Relaxed structures: ZrSiC2

In ZrSiC2, one Si atom in 8 was replaced by Al or Ga. All runs used one cell of 32 atoms, in which the atoms and the lattice relaxed.

Al substituting for Si in ZrSiC2 (P63mc), 1 in 8, relaxed in PBEsol (VASP):
{"group": "P3m1", "cell": {"a": 6.612, "c": 11.199}, "sites": [["Al", "1a", 0, 0, 0.69], ["C", "1a", 0, 0, 0.0173], ["C", "1a", 0, 0, 0.5094], ["C", "1b", "1/3", "2/3", 0.7362], ["C", "1c", "2/3", "1/3", 0.2356], ["C", "3d", 0.0005, 0.5003, 0.0173], ["C", "3d", 0.1669, 0.3337, 0.2352], ["C", "3d", 0.349, 0.1745, 0.7391], ["C", "3d", 0.5005, 0.001, 0.5184], ["Si", "1a", 0, 0, 0.1864], ["Si", "3d", 0.0003, 0.5002, 0.1862], ["Si", "3d", 0.5027, 0.0054, 0.6887], ["Zr", "1b", "1/3", "2/3", 0.9345], ["Zr", "1c", "2/3", "1/3", 0.4359], ["Zr", "3d", 0.1673, 0.3347, 0.4351], ["Zr", "3d", 0.3338, 0.1669, 0.9343]]}

Ga substituting for Si in ZrSiC2 (P63mc), 1 in 8, relaxed in PBEsol (VASP) (doubtful):
{"group": "P3m1", "cell": {"a": 6.613, "c": 11.214}, "sites": [["C", "1a", 0, 0, 0.0179], ["C", "1a", 0, 0, 0.5102], ["C", "1b", "1/3", "2/3", 0.7364], ["C", "1c", "2/3", "1/3", 0.2361], ["C", "3d", 0.167, 0.334, 0.2354], ["C", "3d", 0.354, 0.177, 0.7394], ["C", "3d", 0.5, 0.0001, 0.0174], ["C", "3d", 0.5002, 0.0003, 0.5177], ["Ga", "1a", 0, 0, 0.6918], ["Si", "1a", 0, 0, 0.1867], ["Si", "3d", 0.0002, 0.5001, 0.1863], ["Si", "3d", 0.502, 0.0039, 0.6872], ["Zr", "1b", "1/3", "2/3", 0.9349], ["Zr", "1c", "2/3", "1/3", 0.436], ["Zr", "3d", 0.1673, 0.3346, 0.4347], ["Zr", "3d", 0.3335, 0.1668, 0.9346]]}
